Relaxed structures from a DFT study of Na on Si's site in GeSi (F-43m)

They can include metastable forms and reference structures, such as a clean host or a free molecule. Learned potentials proposed many of the starting structures, and made any amorphous part.

A periodic cell (Ge64NaSi63, charge -2, atomic moments summing to 0.5 μB), relaxed in r2SCAN:
128
Lattice="-11.0936 0 11.0936 0 11.0936 11.0936 -11.0936 11.0936 0" pbc="T T T"
Ge -5.542 2.778 2.772
Ge -8.323 5.56 2.771
Ge -11.096 8.342 2.777
Ge -13.844 11.111 2.777
Si -9.69 9.753 4.122
Si -12.437 12.536 4.115
Si -4.16 4.173 4.163
Si -6.93 6.944 4.161
Ge -5.538 0.001 5.542
Ge -8.319 2.781 5.549
Ge -2.739 2.778 5.511
Ge -11.097 5.56 5.546
Ge -13.867 8.331 5.546
Ge -8.325 8.364 5.51
Ge -11.1 11.111 5.523
Ge -5.561 5.542 5.558
Ge -2.777 8.328 5.551
Si -4.166 6.935 6.94
Si -9.708 6.989 6.879
Si -12.471 9.72 6.927
Si -6.93 9.715 6.927
Si -15.198 12.479 6.877
Si -9.708 12.486 6.92
Si -12.485 15.266 6.934
Si -6.941 4.158 6.959
Ge -13.867 5.552 8.325
Ge -8.369 5.591 8.283
Ge -16.643 8.328 8.322
Ge -11.094 8.326 8.309
Ge -5.556 8.322 8.33
Ge -13.863 11.095 8.311
Ge -8.323 11.1 8.314
Ge -16.596 13.816 8.27
Ge -11.094 13.872 8.316
Ge -13.879 16.635 8.337
Si -9.765 4.208 9.675
Si -12.476 6.939 9.712
Si -6.94 6.918 9.711
Si -15.258 9.72 9.71
Si -9.706 9.708 9.703
Si -4.153 9.717 9.703
Si -17.987 12.441 9.665
Si -12.483 12.487 9.704
Si -6.93 12.483 9.702
Si -15.284 15.249 9.712
Si -9.708 15.262 9.704
Si -12.481 18.037 9.705
Ge -7.594 3.516 10.367
Ge -13.837 2.78 11.107
Ge -11.131 5.54 11.127
Ge -16.635 5.553 11.091
Ge -19.414 8.344 11.092
Ge -13.869 8.328 11.088
Ge -8.319 8.322 11.091
Ge -2.733 8.368 11.098
Ge -16.656 11.073 11.119
Ge -11.096 11.096 11.091
Ge -5.542 11.1 11.095
Ge -13.871 13.875 11.092
Ge -8.318 13.874 11.091
Ge -16.604 16.686 11.139
Ge -11.092 16.651 11.096
Ge -22.105 11.141 11.174
Na -20.24 13.056 11.921
Si -15.251 6.94 12.482
Si -9.708 6.932 12.48
Si -18.054 9.718 12.53
Si -12.483 9.711 12.483
Si -6.93 9.708 12.478
Si -15.263 12.487 12.48
Si -9.706 12.484 12.478
Si -4.148 12.486 12.479
Si -17.995 15.303 12.537
Si -12.483 15.263 12.48
Si -6.932 15.262 12.482
Si -9.708 18.048 12.479
Si -15.199 18.085 12.478
Si -12.44 20.849 12.463
Si -12.465 4.133 12.557
Ge -19.495 11.14 13.787
Ge -22.094 13.771 13.774
Ge -13.873 5.556 13.861
Ge -16.637 8.318 13.857
Ge -11.097 8.318 13.869
Ge -13.876 11.098 13.868
Ge -8.318 11.096 13.868
Ge -16.656 13.85 13.894
Ge -11.094 13.873 13.867
Ge -19.449 16.635 13.903
Ge -13.867 16.656 13.868
Ge -16.63 19.419 13.866
Si -18.075 12.437 15.226
Si -20.877 15.226 15.238
Si -15.26 15.259 15.248
Si -18.033 18.033 15.247
Si -15.248 20.813 15.243
Si -12.487 6.934 15.262
Si -15.265 9.71 15.256
Si -9.71 9.711 15.255
Si -12.483 12.485 15.254
Si -6.931 12.487 15.255
Si -9.706 15.263 15.255
Si -12.478 18.035 15.251
Ge -8.315 8.327 16.641
Ge -16.647 11.112 16.636
Ge -11.097 11.098 16.646
Ge -19.428 13.873 16.611
Ge -13.867 13.884 16.638
Ge -22.181 16.647 16.647
Ge -16.646 16.648 16.639
Si -12.484 9.712 18.038
Si -15.251 12.487 18.022
Si -9.708 12.486 18.033
Si -18.037 15.248 18.014
Si -12.476 15.257 18.032
Si -20.803 18.033 18.023
Si -15.253 18.034 18.026
Si -18.031 20.813 18.03
Ge -13.864 11.115 19.419
Ge -11.121 13.848 19.428
Ge -16.637 13.876 19.409
Ge -19.411 16.647 19.407
Ge -22.177 19.411 19.409
Ge -19.441 22.167 19.426
Si -12.453 12.436 20.849
Si -15.242 15.247 20.811
Si -18.033 18.035 20.806
Si -20.851 20.811 20.825

A periodic cell (Ge64NaSi63, atomic moments summing to 0.5 μB), relaxed in r2SCAN:
128
Lattice="-11.0936 0 11.0936 0 11.0936 11.0936 -11.0936 11.0936 0" pbc="T T T"
Ge -5.558 2.792 2.767
Ge -8.33 5.571 2.764
Ge -11.096 8.344 2.773
Ge -0.368 3.099 3.145
Si -6.945 6.962 4.149
Si -9.682 9.752 4.108
Si -4.171 4.178 4.152
Si -12.547 12.434 4.219
Ge -8.327 2.79 5.536
Ge -11.097 5.56 5.542
Ge -5.557 5.571 5.536
Ge -13.867 8.327 5.54
Ge -8.329 8.36 5.523
Ge -11.075 11.084 5.544
Ge -2.804 2.789 5.566
Si -6.941 4.177 6.923
Si -9.716 6.975 6.898
Si -4.167 6.954 6.926
Si -12.482 9.715 6.929
Si -6.939 9.73 6.918
Si -15.259 12.481 6.93
Si -9.716 12.496 6.93
Si -12.484 15.27 6.934
Ge -5.526 2.792 8.288
Ge -8.32 5.605 8.279
Ge -2.777 5.571 8.316
Ge -16.645 8.327 8.319
Ge -11.096 8.331 8.317
Ge -5.55 8.347 8.31
Ge -13.867 11.103 8.317
Ge -8.324 11.11 8.311
Ge -11.097 13.884 8.321
Si -17.968 12.436 9.641
Si -9.715 4.204 9.653
Si -12.482 6.937 9.702
Si -6.934 6.956 9.7
Si -15.253 9.715 9.701
Si -9.711 9.724 9.698
Si -4.159 9.729 9.7
Si -12.483 12.493 9.703
Si -6.941 12.496 9.702
Si -15.252 15.267 9.704
Si -9.712 15.273 9.705
Si -12.481 18.052 9.705
Ge -7.981 3.057 10.762
Ge -16.646 5.562 11.09
Ge -11.087 5.559 11.101
Ge -5.518 5.596 11.085
Ge -19.413 8.346 11.09
Ge -13.869 8.331 11.089
Ge -8.322 8.341 11.085
Ge -2.772 8.348 11.088
Ge -22.155 11.097 11.123
Ge -16.638 11.084 11.109
Ge -11.095 11.106 11.09
Ge -5.552 11.109 11.086
Ge -13.865 13.882 11.091
Ge -8.326 13.883 11.089
Ge -11.096 16.663 11.09
Na -20.92 13.19 12.414
Si -12.546 4.216 12.472
Si -15.292 6.981 12.472
Si -9.711 6.96 12.476
Si -12.488 9.724 12.474
Si -6.936 9.723 12.476
Si -18.074 9.752 12.505
Si -15.256 12.495 12.471
Si -9.711 12.496 12.476
Si -4.171 12.495 12.477
Si -17.978 15.297 12.492
Si -12.481 15.273 12.474
Si -6.944 15.273 12.476
Si -15.233 18.062 12.481
Si -9.713 18.055 12.472
Si -12.462 20.82 12.46
Ge -2.787 11.088 13.842
Ge -19.507 11.172 13.766
Ge -13.914 5.61 13.861
Ge -8.333 5.562 13.854
Ge -11.102 8.342 13.864
Ge -5.553 8.332 13.862
Ge -16.666 8.361 13.856
Ge -13.875 11.108 13.863
Ge -8.325 11.108 13.862
Ge -16.645 13.858 13.878
Ge -11.098 13.883 13.862
Ge -13.867 16.658 13.863
Si -15.271 9.731 15.249
Si -9.71 9.723 15.25
Si -18.071 12.45 15.207
Si -12.485 12.495 15.246
Si -6.938 12.494 15.248
Si -15.257 15.267 15.245
Si -9.71 15.272 15.244
Si -18.029 18.033 15.25
Si -12.477 18.039 15.245
Si -12.489 6.958 15.252
Si -20.79 15.31 15.314
Si -15.259 20.807 15.25
Ge -13.876 8.349 16.636
Ge -8.325 8.332 16.634
Ge -16.653 11.125 16.63
Ge -11.101 11.108 16.634
Ge -5.553 11.103 16.633
Ge -19.404 13.858 16.632
Ge -13.87 13.883 16.634
Ge -16.643 16.648 16.638
Ge -11.098 5.605 16.674
Si -12.488 9.732 18.03
Si -15.262 12.502 18.017
Si -9.709 12.494 18.017
Si -18.037 15.265 18.022
Si -12.478 15.263 18.024
Si -15.256 18.037 18.024
Si -18.028 20.807 18.019
Si -20.802 18.069 18.05
Ge -11.097 8.352 19.418
Ge -13.877 11.123 19.406
Ge -8.342 11.087 19.398
Ge -16.646 13.883 19.41
Ge -11.106 13.858 19.412
Ge -13.87 16.645 19.41
Ge -19.418 16.659 19.411
Si -12.458 12.453 20.821
Si -15.257 15.263 20.801
Si -18.035 18.041 20.802
Si -20.822 20.821 20.817
Ge -13.867 13.859 22.174

A periodic cell (Ge27NaSi26, charge -1), relaxed in r2SCAN:
54
Lattice="-8.3202 0 8.3202 0 8.3202 8.3202 -8.3202 8.3202 0" pbc="T T T"
Ge -5.497 2.789 2.818
Ge -8.262 5.558 2.845
Ge -11.034 8.357 2.847
Si -4.107 4.173 4.209
Si -6.829 6.987 4.163
Si -9.603 9.72 4.199
Ge -8.268 2.785 5.598
Ge -11.033 5.553 5.605
Ge -5.506 5.579 5.571
Ge -8.246 8.313 5.591
Ge -13.791 8.358 5.602
Ge -11.019 11.133 5.61
Si -6.868 4.182 6.98
Si -9.652 6.949 6.992
Si -4.105 6.951 6.966
Si -12.435 9.726 7.027
Si -6.879 9.727 6.976
Si -9.64 12.528 6.992
Ge -0.748 7.527 7.569
Ge -11.042 2.784 8.364
Ge -13.798 5.558 8.372
Ge -8.265 5.561 8.374
Ge -11.052 8.321 8.394
Ge -5.495 8.328 8.362
Ge -8.269 11.107 8.365
Ge -13.826 11.156 8.408
Ge -11.073 13.875 8.401
Na -15.873 9.296 8.975
Si -9.653 4.172 9.764
Si -6.873 6.948 9.762
Si -12.484 6.992 9.804
Si -9.659 9.73 9.758
Si -4.109 9.717 9.755
Si -12.459 12.479 9.788
Si -6.887 12.5 9.752
Si -9.689 15.243 9.812
Ge -14.048 8.496 10.924
Ge -11.072 5.577 11.124
Ge -8.275 8.328 11.14
Ge -16.542 11.126 11.108
Ge -11.065 11.087 11.154
Ge -13.793 13.899 11.161
Si -12.559 9.667 12.397
Si -9.674 6.948 12.525
Si -6.882 9.719 12.525
Si -15.168 12.464 12.479
Si -9.66 12.48 12.531
Si -12.405 15.289 12.553
Ge -11.148 8.376 13.807
Ge -13.805 11.087 13.89
Ge -16.556 13.86 13.861
Si -9.743 9.727 15.213
Si -15.154 15.227 15.248
Si -12.429 12.481 15.296

A periodic cell (Ge64NaSi63, charge -1), relaxed in r2SCAN:
128
Lattice="-11.0936 0 11.0936 0 11.0936 11.0936 -11.0936 11.0936 0" pbc="T T T"
Ge -11.068 8.328 2.803
Ge -5.558 8.317 2.761
Ge -13.858 11.11 2.788
Si -9.629 9.735 4.129
Si -12.411 12.489 4.113
Si -4.156 4.157 4.152
Si -6.932 6.929 4.16
Ge -2.75 2.78 5.53
Ge -5.544 5.543 5.547
Ge -8.33 8.316 5.538
Ge -11.063 11.082 5.521
Si -6.94 4.159 6.934
Si -9.713 6.94 6.921
Si -4.157 6.934 6.935
Si -12.477 9.72 6.916
Si -6.937 9.703 6.92
Si -15.256 12.476 6.929
Si -9.704 12.483 6.921
Si -12.476 15.255 6.933
Ge -11.086 2.789 8.322
Ge -5.561 2.78 8.338
Ge -8.319 5.572 8.299
Ge -16.645 8.32 8.322
Ge -11.1 8.327 8.307
Ge -5.538 8.336 8.322
Ge -19.402 11.109 8.33
Ge -13.871 11.093 8.316
Ge -8.32 11.093 8.311
Ge -11.09 13.861 8.316
Ge -13.856 16.651 8.331
Si -9.699 4.192 9.699
Si -12.491 6.949 9.697
Si -6.933 6.941 9.703
Si -15.274 9.722 9.712
Si -9.708 9.71 9.698
Si -4.139 9.716 9.711
Si -12.485 12.483 9.703
Si -6.933 12.48 9.7
Si -15.254 15.254 9.711
Si -9.71 15.258 9.701
Si -12.474 18.057 9.711
Si -18.073 12.49 9.771
Ge -0.744 10.341 10.354
Ge -13.863 2.789 11.099
Ge -8.352 2.858 11.125
Ge -5.572 5.529 11.093
Ge -11.104 5.569 11.083
Ge -19.386 8.328 11.119
Ge -13.881 8.327 11.087
Ge -8.322 8.327 11.092
Ge -16.67 11.084 11.126
Ge -11.098 11.091 11.09
Ge -5.545 11.092 11.088
Ge -13.871 13.863 11.097
Ge -8.322 13.866 11.087
Ge -11.1 16.643 11.087
Ge -13.905 19.38 11.138
Na -21.399 12.032 11.83
Si -12.479 4.183 12.487
Si -15.264 6.938 12.474
Si -9.707 6.939 12.479
Si -12.49 9.71 12.479
Si -6.93 9.711 12.48
Si -15.266 12.484 12.482
Si -9.71 12.481 12.476
Si -4.155 12.481 12.476
Si -18.041 15.249 12.502
Si -12.486 15.259 12.477
Si -6.936 15.255 12.476
Si -15.305 17.988 12.494
Si -9.712 18.032 12.475
Si -12.515 20.758 12.536
Si -18.064 9.739 12.558
Ge -19.564 11.216 13.729
Ge -11.047 2.837 13.822
Ge -13.883 5.568 13.866
Ge -8.308 5.577 13.879
Ge -11.095 8.327 13.864
Ge -13.877 11.093 13.867
Ge -8.322 11.094 13.865
Ge -16.661 13.847 13.882
Ge -11.1 13.866 13.864
Ge -5.546 13.864 13.86
Ge -13.877 16.636 13.87
Ge -8.324 16.641 13.863
Ge -16.637 19.417 13.871
Si -15.267 9.702 15.249
Si -18.097 12.418 15.184
Si -20.781 15.244 15.235
Si -15.263 15.248 15.248
Si -9.712 15.254 15.249
Si -12.476 18.027 15.248
Si -12.483 6.939 15.252
Si -9.707 9.71 15.257
Si -12.487 12.48 15.254
Si -6.936 12.485 15.251
Si -18.015 18.052 15.265
Si -15.247 20.813 15.255
Ge -11.094 5.525 16.612
Ge -13.864 8.334 16.646
Ge -16.69 11.102 16.59
Ge -11.099 11.091 16.641
Ge -5.552 11.091 16.636
Ge -19.398 13.847 16.619
Ge -13.883 13.864 16.634
Ge -8.326 13.865 16.639
Ge -16.64 16.64 16.641
Ge -11.104 16.634 16.639
Ge -19.409 19.417 16.644
Ge -13.865 19.414 16.636
Si -12.475 9.714 18.047
Si -15.317 12.476 17.964
Si -9.709 12.481 18.03
Si -18.033 15.247 18.018
Si -12.486 15.247 18.025
Si -20.785 17.984 17.972
Si -15.254 18.031 18.026
Si -18.027 20.813 18.036
Ge -13.922 11.136 19.357
Ge -16.645 13.864 19.397
Ge -19.41 16.635 19.403
Ge -13.87 16.637 19.411
Ge -22.141 19.375 19.369
Si -12.531 12.512 20.748
Si -15.256 15.247 20.796
Si -18.033 18.028 20.804
Si -20.752 20.752 20.762
Ge -16.642 16.635 22.176

A periodic cell (Ge27NaSi26, charge -1), relaxed in r2SCAN:
54
Lattice="-8.3202 0 8.3202 0 8.3202 8.3202 -8.3202 8.3202 0" pbc="T T T"
Ge -0.417 3.014 3.192
Si -4.179 4.169 4.137
Si -6.899 6.984 4.057
Si -9.755 9.561 4.211
Ge -2.769 2.798 5.544
Ge -5.569 5.606 5.48
Ge -5.529 11.009 5.527
Ge -8.294 8.234 5.564
Si -6.908 4.147 6.845
Si -9.692 6.846 6.944
Si -4.133 6.92 6.904
Si -12.421 9.563 6.883
Si -6.935 9.668 6.936
Si -9.681 12.49 6.954
Ge -5.13 3.009 7.906
Ge -8.298 5.45 8.338
Ge -11.07 8.235 8.344
Ge -5.539 8.266 8.314
Ge -2.749 11.008 8.303
Ge -8.312 11.061 8.325
Ge -5.534 13.844 8.309
Ge -11.023 13.931 8.34
Ge -16.39 8.494 8.564
Si -9.793 4.151 9.725
Si -6.93 6.882 9.707
Si -12.58 6.988 9.737
Si -9.7 9.669 9.704
Si -4.16 9.668 9.71
Na -15.257 10.793 9.707
Si -12.386 12.47 9.684
Si -6.93 12.47 9.706
Si -9.602 15.306 9.676
Ge -14.116 8.492 10.845
Ge -11.159 5.609 11.068
Ge -8.321 8.267 11.098
Ge -11.111 11.008 11.111
Ge -5.549 11.059 11.088
Ge -13.884 13.768 11.073
Ge -8.327 13.842 11.104
Ge -11.109 16.554 11.069
Si -12.566 9.562 12.392
Si -9.731 6.921 12.504
Si -6.925 9.668 12.478
Si -9.694 12.41 12.473
Si -12.489 15.164 12.466
Si -15.277 12.469 12.571
Ge -13.882 16.557 13.848
Ge -11.095 8.364 13.863
Ge -8.333 11.007 13.89
Ge -11.091 13.781 13.866
Ge -16.615 13.932 13.933
Si -9.619 9.559 15.339
Si -12.485 12.412 15.262
Si -15.279 15.307 15.353

A periodic cell (Ge64NaSi63, charge -1), relaxed in r2SCAN:
128
Lattice="-11.0936 0 11.0936 0 11.0936 11.0936 -11.0936 11.0936 0" pbc="T T T"
Ge -8.323 5.56 2.77
Ge -11.089 8.356 2.77
Ge -5.585 8.356 2.769
Ge -0.409 3.105 3.188
Si -4.159 4.168 4.149
Si -9.643 9.759 4.092
Si -6.932 6.941 4.163
Si -12.516 12.38 4.196
Ge -2.772 2.779 5.547
Ge -5.544 5.546 5.549
Ge -11.096 5.554 5.544
Ge -8.325 8.354 5.512
Ge -16.637 11.094 5.549
Ge -8.295 13.827 5.538
Ge -11.053 11.051 5.55
Si -6.944 4.168 6.934
Si -4.16 6.941 6.933
Si -9.712 6.983 6.892
Si -12.48 9.707 6.937
Si -6.927 9.716 6.92
Si -15.254 12.49 6.933
Si -9.708 12.481 6.935
Si -12.469 15.263 6.932
Ge -5.547 2.779 8.321
Ge -13.865 5.542 8.322
Ge -2.775 5.546 8.319
Ge -8.336 5.605 8.271
Ge -11.094 8.32 8.323
Ge -5.546 8.332 8.319
Ge -13.87 11.095 8.318
Ge -8.314 11.092 8.318
Ge -11.091 13.869 8.322
Si -9.71 4.189 9.639
Si -12.474 6.926 9.713
Si -6.931 6.938 9.701
Si -15.249 9.706 9.708
Si -9.706 9.713 9.707
Si -4.147 9.719 9.697
Si -17.992 12.381 9.672
Si -12.483 12.486 9.704
Si -6.932 12.487 9.706
Si -15.255 15.263 9.718
Si -9.71 15.266 9.708
Si -12.482 18.037 9.704
Ge -7.916 3.097 10.691
Ge -11.084 5.529 11.102
Ge -16.643 5.553 11.091
Ge -5.5 5.609 11.108
Ge -13.864 8.319 11.094
Ge -8.318 8.32 11.091
Ge -19.418 8.356 11.096
Ge -2.735 8.361 11.095
Ge -16.637 11.051 11.134
Ge -11.093 11.098 11.094
Ge -5.543 11.093 11.088
Ge -2.76 13.828 11.072
Ge -13.866 13.868 11.096
Ge -8.32 13.872 11.092
Ge -11.091 16.655 11.096
Ge -22.027 11.252 11.25
Si -12.41 20.856 12.419
Si -12.547 4.19 12.476
Si -9.706 6.934 12.481
Si -15.297 6.984 12.476
Si -12.48 9.713 12.481
Si -6.934 9.714 12.479
Si -18.097 9.761 12.542
Si -15.252 12.48 12.48
Si -9.706 12.488 12.481
Si -4.161 12.482 12.482
Na -20.807 13.383 12.485
Si -17.956 15.283 12.486
Si -12.479 15.266 12.477
Si -6.937 15.265 12.481
Si -15.211 18.082 12.484
Si -9.707 18.053 12.479
Ge -19.574 11.249 13.71
Ge -2.778 11.051 13.829
Ge -13.916 5.606 13.851
Ge -11.096 8.32 13.869
Ge -5.55 8.322 13.868
Ge -13.869 11.092 13.873
Ge -8.319 11.098 13.869
Ge -16.65 13.827 13.892
Ge -11.095 13.872 13.867
Ge -5.549 13.869 13.863
Ge -19.422 16.62 13.859
Ge -13.866 16.649 13.867
Si -18.078 12.39 15.202
Si -15.259 15.254 15.245
Si -18.034 18.021 15.247
Si -12.468 18.042 15.24
Si -12.486 6.938 15.257
Si -15.268 9.716 15.26
Si -9.708 9.713 15.253
Si -12.481 12.487 15.255
Si -6.93 12.487 15.256
Si -20.795 15.283 15.327
Si -9.706 15.265 15.25
Si -15.257 20.798 15.255
Ge -13.868 8.332 16.64
Ge -8.319 8.322 16.638
Ge -16.645 11.123 16.636
Ge -11.099 11.092 16.644
Ge -13.87 13.873 16.643
Ge -8.323 13.869 16.638
Ge -16.642 16.638 16.639
Ge -13.862 19.41 16.637
Ge -11.078 5.609 16.689
Si -12.49 9.719 18.04
Si -15.255 12.48 18.025
Si -9.705 12.481 18.026
Si -18.036 15.254 18.022
Si -12.47 15.252 18.033
Si -15.253 18.031 18.028
Si -18.025 20.799 18.022
Si -20.797 18.082 18.07
Ge -13.866 11.128 19.415
Ge -8.357 11.051 19.408
Ge -11.114 13.828 19.425
Ge -16.637 13.873 19.411
Ge -19.413 16.649 19.415
Ge -16.644 19.41 19.419
Ge -11.092 8.36 19.451
Si -15.247 15.252 20.81
Si -18.04 18.041 20.813
Si -12.429 12.391 20.851
Si -20.862 20.855 20.868

A periodic cell (Ge64NaSi63, charge -1), relaxed in r2SCAN:
128
Lattice="-11.0936 0 11.0936 0 11.0936 11.0936 -11.0936 11.0936 0" pbc="T T T"
Ge -11.093 8.351 2.765
Ge -5.59 8.355 2.764
Ge -0.471 3.182 3.25
Si -4.164 4.166 4.146
Si -9.646 9.753 4.09
Si -6.936 6.939 4.157
Si -12.513 12.381 4.187
Ge -5.545 0.001 5.543
Ge -2.777 2.775 5.544
Ge -5.552 5.545 5.545
Ge -11.095 5.553 5.541
Ge -8.329 8.346 5.512
Ge -11.052 11.054 5.546
Ge -8.291 13.824 5.532
Si -6.948 4.168 6.934
Si -4.163 6.935 6.931
Si -9.713 6.975 6.898
Si -12.481 9.711 6.932
Si -6.927 9.712 6.911
Si -15.261 12.488 6.933
Si -9.708 12.484 6.93
Si -12.47 15.259 6.927
Ge -5.548 2.783 8.315
Ge -2.776 5.541 8.316
Ge -8.335 5.599 8.28
Ge -11.097 8.322 8.318
Ge -5.549 8.33 8.314
Ge -0.002 8.348 8.348
Ge -13.872 11.097 8.315
Ge -8.314 11.092 8.309
Ge -11.094 13.867 8.319
Si -9.707 4.18 9.646
Si -12.481 6.927 9.702
Si -6.935 6.941 9.7
Si -15.254 9.705 9.701
Si -9.707 9.715 9.7
Si -4.144 9.712 9.69
Si -17.991 12.396 9.667
Si -12.483 12.484 9.702
Si -6.928 12.484 9.698
Si -15.261 15.259 9.714
Si -9.709 15.262 9.702
Si -12.483 18.029 9.7
Ge -8.004 3.013 10.774
Ge -11.084 5.536 11.09
Ge -16.64 5.552 11.088
Ge -5.517 5.594 11.099
Ge -19.418 8.347 11.088
Ge -13.867 8.32 11.086
Ge -8.32 8.325 11.089
Ge -2.747 8.342 11.089
Ge -16.642 11.054 11.123
Ge -11.094 11.096 11.091
Ge -5.538 11.09 11.081
Ge -2.756 13.823 11.066
Ge -13.869 13.865 11.091
Ge -8.317 13.87 11.085
Ge -11.093 16.646 11.092
Ge -22.04 11.218 11.222
Si -12.422 20.838 12.41
Si -12.551 4.199 12.465
Si -9.705 6.934 12.476
Si -15.301 6.988 12.471
Si -12.482 9.709 12.477
Si -6.931 9.715 12.475
Si -18.097 9.757 12.532
Si -15.256 12.478 12.473
Si -9.707 12.49 12.475
Si -4.16 12.482 12.476
Si -17.971 15.27 12.479
Si -12.482 15.26 12.474
Si -6.935 15.262 12.476
Si -9.71 18.048 12.474
Si -15.228 18.066 12.477
Na -20.95 13.325 12.555
Ge -19.574 11.244 13.701
Ge -13.924 5.608 13.846
Ge -2.775 11.052 13.82
Ge -8.321 5.533 13.854
Ge -11.094 8.32 13.864
Ge -5.55 8.321 13.865
Ge -13.872 11.089 13.868
Ge -8.324 11.094 13.862
Ge -16.651 13.827 13.884
Ge -11.097 13.87 13.866
Ge -5.551 13.866 13.86
Ge -13.868 16.648 13.861
Ge -8.325 16.649 13.858
Si -12.485 6.936 15.249
Si -18.076 12.388 15.194
Si -6.935 12.483 15.249
Si -15.256 15.248 15.237
Si -9.705 15.262 15.248
Si -18.028 18.019 15.248
Si -12.472 18.04 15.239
Si -15.256 20.801 15.247
Si -15.269 9.709 15.256
Si -9.708 9.709 15.253
Si -12.482 12.481 15.252
Si -20.784 15.292 15.327
Ge -13.868 8.324 16.635
Ge -8.315 8.319 16.636
Ge -16.643 11.12 16.63
Ge -11.098 11.09 16.643
Ge -13.868 13.871 16.639
Ge -8.322 13.866 16.635
Ge -16.635 16.631 16.633
Ge -13.865 19.414 16.634
Ge -11.079 5.608 16.685
Si -12.491 9.711 18.034
Si -15.256 12.48 18.016
Si -9.703 12.479 18.025
Si -12.468 15.248 18.028
Si -18.033 15.252 18.016
Si -15.251 18.028 18.021
Si -18.024 20.799 18.02
Si -20.797 18.078 18.063
Ge -13.868 11.124 19.404
Ge -11.111 13.828 19.422
Ge -16.634 13.872 19.404
Ge -19.414 16.645 19.407
Ge -13.867 16.63 19.407
Ge -16.643 19.406 19.41
Ge -19.445 22.147 19.408
Si -12.43 12.386 20.838
Si -15.246 15.248 20.806
Si -18.037 18.034 20.804
Si -20.859 20.838 20.849

A periodic cell (Ge64NaSi63, charge +1), relaxed in r2SCAN:
128
Lattice="-11.0936 0 11.0936 0 11.0936 11.0936 -11.0936 11.0936 0" pbc="T T T"
Ge -11.08 8.341 2.784
Ge -0.303 3.067 3.091
Si -4.185 4.178 4.141
Si -6.953 6.963 4.142
Si -9.668 9.775 4.101
Si -12.528 12.439 4.202
Ge -5.567 5.573 5.527
Ge -8.34 8.36 5.514
Ge -11.074 11.086 5.547
Ge -8.3 13.847 5.548
Ge -2.81 2.813 5.559
Ge -0.027 5.586 5.562
Si -6.955 4.179 6.908
Si -4.174 6.949 6.919
Si -9.732 6.981 6.89
Si -12.491 9.722 6.925
Si -6.948 9.727 6.91
Si -15.266 12.473 6.922
Si -9.719 12.499 6.931
Si -12.486 15.265 6.938
Ge -5.537 2.813 8.283
Ge -8.328 5.611 8.26
Ge -2.784 5.572 8.312
Ge -16.65 8.332 8.316
Ge -11.106 8.334 8.312
Ge -5.559 8.344 8.301
Ge -13.873 11.107 8.316
Ge -8.329 11.104 8.31
Ge -11.099 13.879 8.322
Si -9.727 4.208 9.645
Si -12.494 6.945 9.695
Si -6.947 6.955 9.692
Si -15.264 9.722 9.699
Si -9.719 9.723 9.695
Si -4.173 9.729 9.694
Si -17.986 12.441 9.659
Si -12.488 12.496 9.702
Si -6.951 12.498 9.697
Si -15.252 15.264 9.703
Si -9.716 15.274 9.7
Si -12.483 18.042 9.704
Ge -8.007 3.069 10.788
Ge -0.17 10.916 10.923
Ge -11.094 5.57 11.092
Ge -5.535 5.584 11.067
Ge -19.403 8.343 11.107
Ge -13.877 8.334 11.083
Ge -8.33 8.338 11.08
Ge -2.798 8.327 11.073
Ge -16.643 11.088 11.114
Ge -11.1 11.106 11.086
Ge -5.567 11.105 11.079
Ge -13.868 13.878 11.09
Ge -8.334 13.882 11.086
Ge -2.797 13.864 11.078
Ge -11.099 16.655 11.089
Na -21.119 12.989 12.161
Si -12.538 4.206 12.461
Si -15.299 6.981 12.458
Si -9.716 6.96 12.473
Si -12.492 9.724 12.466
Si -6.948 9.722 12.472
Si -18.092 9.781 12.52
Si -15.257 12.497 12.471
Si -9.719 12.498 12.47
Si -4.185 12.494 12.468
Si -17.987 15.284 12.518
Si -12.49 15.275 12.472
Si -6.951 15.274 12.468
Si -15.264 18.05 12.484
Si -9.718 18.051 12.468
Si -12.5 20.783 12.495
Ge -19.561 11.247 13.73
Ge -16.68 8.363 13.849
Ge -2.804 11.101 13.845
Ge -13.927 5.61 13.863
Ge -8.334 5.576 13.855
Ge -11.109 8.339 13.857
Ge -5.564 8.336 13.86
Ge -13.877 11.102 13.858
Ge -8.335 11.108 13.854
Ge -16.641 13.845 13.888
Ge -11.104 13.883 13.854
Ge -5.569 13.881 13.852
Ge -13.876 16.657 13.857
Ge -8.334 16.662 13.853
Si -12.496 6.956 15.243
Si -15.281 9.73 15.239
Si -9.717 9.722 15.24
Si -18.085 12.435 15.198
Si -12.492 12.498 15.237
Si -6.948 12.495 15.239
Si -15.261 15.27 15.242
Si -9.719 15.275 15.236
Si -12.488 18.047 15.241
Si -15.267 20.808 15.249
Si -20.765 15.287 15.299
Si -18.029 18.04 15.253
Ge -13.889 8.347 16.627
Ge -8.328 8.336 16.624
Ge -16.667 11.121 16.617
Ge -11.11 11.105 16.62
Ge -5.564 11.103 16.623
Ge -13.878 13.879 16.627
Ge -8.336 13.881 16.618
Ge -16.645 16.646 16.636
Ge -11.107 16.653 16.626
Ge -13.873 19.426 16.632
Si -12.494 9.729 18.014
Si -15.291 12.503 17.991
Si -9.719 12.493 18.002
Si -18.039 15.272 18.022
Si -12.494 15.27 18.014
Si -15.264 18.044 18.018
Si -20.798 18.05 18.018
Si -18.032 20.809 18.015
Ge -11.114 8.326 19.388
Ge -13.919 11.111 19.362
Ge -8.342 11.101 19.384
Ge -16.655 13.879 19.404
Ge -11.111 13.862 19.39
Ge -13.878 16.65 19.404
Ge -19.425 16.657 19.407
Si -12.52 12.471 20.762
Si -15.268 15.27 20.787
Si -18.041 18.046 20.794
Si -20.789 20.782 20.779
Ge -16.656 16.653 22.176
